Monoclinic TlAuI6 from first principles

The starting structure is a calculated one from the Alexandria database (agm005815560).

How was it computed?
We optimised the atoms and lattice with plane-wave r2SCAN in our DFT code, keeping the symmetry. For comparison we relaxed it with the hybrid HSE06 (our DFT code) and PBEsol (our DFT code).

Computing times, on virtual CPUs of a shared AMD EPYC server
Method | k-points | One run
r2SCAN (our DFT code) | 6×6×6 | 98 s on 2 CPUs
r2SCAN (VASP) | 6×6×6 | not given
PBEsol (our DFT code) | 6×6×6 | 1.8 min on 1 CPU
r2SCAN+SOC (our DFT code) | 6×6×6 | 75 s on 8 CPUs
HSE06 (our DFT code) | 6×6×6 | 49 s on 16 CPUs
One run is the wall time to compute the 8-atom cell from scratch, at fixed geometry with those k-points, plus any analysis of its bands, orbitals and charges, which differs between methods.

Spin-orbit coupling is left out of the properties listed below, though the crystal holds I and Tl. The formation energy's elemental references include the I2 molecule.

What does the calculation predict?
Property | r2SCAN | HSE06 | PBEsol
Band gap (eV) | 1.13 | 2.04 | 0.70
Formation energy (eV/atom) | −0.391 | −0.322 | −0.380
Volume per atom (Å³) | 42.55 | 47.70 | 38.28
Bulk modulus (GPa) | n/a | n/a | 11
Harmonic-mean electron mass (m_e) | 0.320 | n/a | 0.229
Harmonic-mean hole mass (m_e) | 1.06 | n/a | 0.84

In r2SCAN the gap is indirect; the valence edge is mainly I p; the conduction edge is mainly I p.

What is known of its stability?
At 0 K, PBEsol finds a vibration that is very soft or unstable.

Where are the atoms?
The crystal is monoclinic (C2/m). Its primitive cell in extended XYZ format, in Å:
8
Lattice="0 -4.7122 0 -8.5117 2.3561 -0.4088 -3.0573 2.3561 -8.6334" pbc="T T T"
I -3.21 -2.356 -4.383
I -8.359 2.356 -4.659
I -2.668 -2.356 -1.393
I -8.901 2.356 -7.649
I -5.239 0 -7.184
I -6.33 0 -1.858
Au -5.785 2.356 -4.521
Tl 0 0 0

Tl has 8 I at 3.52 to 3.82 Å.